Relaxed structures: ZrCo6Ge3Si3

Biaxial strain was applied to ZrCo6Ge3Si3 in the (0001) plane. Positive strain is tensile. The atoms and the rest of the lattice relaxed, so that the only stress is the imposed one.

ZrCo6Ge3Si3 (P-6m2), unstable to distortion according to a learned potential, relaxed in r2SCAN (VASP):
{"group": "P-6m2", "cell": {"a": 4.944, "c": 7.601}, "sites": [["Co", "6n", 0.0025, 0.5012, 0.2553], ["Ge", "1c", "1/3", "2/3", 0], ["Ge", "1e", "2/3", "1/3", 0], ["Ge", "1f", "2/3", "1/3", 0.5], ["Si", "1d", "1/3", "2/3", 0.5], ["Si", "2g", 0, 0, 0.3434], ["Zr", "1a", 0, 0, 0]]}

ZrCo6Ge3Si3 (P-6m2), +0.8% biaxial strain in the (0001) plane, relaxed in r2SCAN (VASP):
{"group": "P-6m2", "cell": {"a": 4.984, "c": 7.568}, "sites": [["Co", "6n", 0.0026, 0.5013, 0.2553], ["Ge", "1c", "1/3", "2/3", 0], ["Ge", "1e", "2/3", "1/3", 0], ["Ge", "1f", "2/3", "1/3", 0.5], ["Si", "1d", "1/3", "2/3", 0.5], ["Si", "2g", 0, 0, 0.3431], ["Zr", "1a", 0, 0, 0]]}

ZrCo6Ge3Si3 (P-6m2), +0.8% biaxial strain in the (0001) plane, relaxed in PBEsol (VASP):
{"group": "P-6m2", "cell": {"a": 4.957, "c": 7.581}, "sites": [["Co", "6n", 0.0025, 0.5012, 0.2547], ["Ge", "1c", "1/3", "2/3", 0], ["Ge", "1e", "2/3", "1/3", 0], ["Ge", "1f", "2/3", "1/3", 0.5], ["Si", "1d", "1/3", "2/3", 0.5], ["Si", "2g", 0, 0, 0.343], ["Zr", "1a", 0, 0, 0]]}

ZrCo6Ge3Si3 (P-6m2), +1.6% biaxial strain in the (0001) plane, relaxed in r2SCAN (VASP):
{"group": "P-6m2", "cell": {"a": 5.023, "c": 7.536}, "sites": [["Co", "6n", 0.0028, 0.5014, 0.2554], ["Ge", "1c", "1/3", "2/3", 0], ["Ge", "1e", "2/3", "1/3", 0], ["Ge", "1f", "2/3", "1/3", 0.5], ["Si", "1d", "1/3", "2/3", 0.5], ["Si", "2g", 0, 0, 0.3428], ["Zr", "1a", 0, 0, 0]]}

ZrCo6Ge3Si3 (P-6m2), +1.6% biaxial strain in the (0001) plane, relaxed in PBEsol (VASP):
{"group": "P-6m2", "cell": {"a": 4.997, "c": 7.548}, "sites": [["Co", "6n", 0.0026, 0.5013, 0.2547], ["Ge", "1c", "1/3", "2/3", 0], ["Ge", "1e", "2/3", "1/3", 0], ["Ge", "1f", "2/3", "1/3", 0.5], ["Si", "1d", "1/3", "2/3", 0.5], ["Si", "2g", 0, 0, 0.3428], ["Zr", "1a", 0, 0, 0]]}

ZrCo6Ge3Si3 (P-6m2), +2.4% biaxial strain in the (0001) plane, relaxed in r2SCAN (VASP):
{"group": "P-6m2", "cell": {"a": 5.063, "c": 7.503}, "sites": [["Co", "6n", 0.003, 0.5015, 0.2554], ["Ge", "1c", "1/3", "2/3", 0], ["Ge", "1e", "2/3", "1/3", 0], ["Ge", "1f", "2/3", "1/3", 0.5], ["Si", "1d", "1/3", "2/3", 0.5], ["Si", "2g", 0, 0, 0.3426], ["Zr", "1a", 0, 0, 0]]}

ZrCo6Ge3Si3 (P-6m2), +2.4% biaxial strain in the (0001) plane, relaxed in PBEsol (VASP):
{"group": "P-6m2", "cell": {"a": 5.036, "c": 7.516}, "sites": [["Co", "6n", 0.0028, 0.5014, 0.2547], ["Ge", "1c", "1/3", "2/3", 0], ["Ge", "1e", "2/3", "1/3", 0], ["Ge", "1f", "2/3", "1/3", 0.5], ["Si", "1d", "1/3", "2/3", 0.5], ["Si", "2g", 0, 0, 0.3426], ["Zr", "1a", 0, 0, 0]]}

ZrCo6Ge3Si3 (P-6m2), +2.4% biaxial strain in the (0001) plane, other dimensions held, relaxed in r2SCAN (VASP):
{"group": "P-6m2", "cell": {"a": 5.063, "c": 7.601}, "sites": [["Co", "6n", 0.0029, 0.5015, 0.2557], ["Ge", "1c", "1/3", "2/3", 0], ["Ge", "1e", "2/3", "1/3", 0], ["Ge", "1f", "2/3", "1/3", 0.5], ["Si", "1d", "1/3", "2/3", 0.5], ["Si", "2g", 0, 0, 0.3426], ["Zr", "1a", 0, 0, 0]]}

ZrCo6Ge3Si3 (P-6m2), +2.4% biaxial strain in the (0001) plane, other dimensions held, relaxed in PBEsol (VASP):
{"group": "P-6m2", "cell": {"a": 5.036, "c": 7.613}, "sites": [["Co", "6n", 0.0027, 0.5014, 0.255], ["Ge", "1c", "1/3", "2/3", 0], ["Ge", "1e", "2/3", "1/3", 0], ["Ge", "1f", "2/3", "1/3", 0.5], ["Si", "1d", "1/3", "2/3", 0.5], ["Si", "2g", 0, 0, 0.3427], ["Zr", "1a", 0, 0, 0]]}
